Na5Li3HfO6 (R3)

This crystal was modelled from Li8SnO6 (R-3) by replacing Sn by Hf, then replacing 62.5% of the Li by Na in an ordered pattern.

The geometry is from PBEsol (VASP, 520 eV cutoff) under symmetry constraints. Single-point runs followed with the hybrid HSE06 (VASP) and r2SCAN (Quantum ESPRESSO). Values from the machine-learned potential SevenNet-0 follow a separate relaxation.

Computing times, on virtual CPUs of a shared server
Method | k-points | One run
PBEsol (VASP) | 6×6×6 | not given
r2SCAN (Quantum ESPRESSO) | 6×6×6 | 7.4 min on 16 CPUs
HSE06 (VASP) | 3×3×3 | not given
SevenNet-0 | n/a | under 1 s on 1 CPU
One run is the wall time to compute the 15-atom cell from scratch, at fixed geometry with those k-points, plus any analysis of its bands, orbitals and charges, which differs between methods.

Band gap (eV): PBEsol gives 3.12, HSE06 gives 4.73, r2SCAN gives 3.72
Formation energy (eV/atom): PBEsol gives −1.964, SevenNet-0 gives −1.943
Volume per atom (Å³): PBEsol gives 11.76, SevenNet-0 gives 12.23
Bulk modulus (GPa): SevenNet-0 gives 64
Harmonic-mean electron mass (m_e): PBEsol gives 0.464

In PBEsol the gap is nearly direct; the valence edge is mainly O p; the conduction edge is mainly Na s and O s.

At 0 K, SevenNet-0 finds no imaginary vibration at the zone centre.

data_Na5Li3HfO6
_symmetry_space_group_name_H-M 'R3'
_symmetry_Int_Tables_number 146
_cell_length_a 5.789
_cell_length_b 5.789
_cell_length_c 18.228
_cell_angle_alpha 90
_cell_angle_beta 90
_cell_angle_gamma 120
loop_
_atom_site_label
_atom_site_fract_x
_atom_site_fract_y
_atom_site_fract_z
Li1 0.6392 0.007 0.0964
Na1 0.0228 0.3237 0.2107
Na2 0 0 0.3355
Na3 0 0 0.6659
O1 0.6637 0.0373 0.2761
O2 0.0036 0.3017 0.0821
Hf1 0 0 0.0027

Hf has 6 O at 2.03 to 2.26 Å.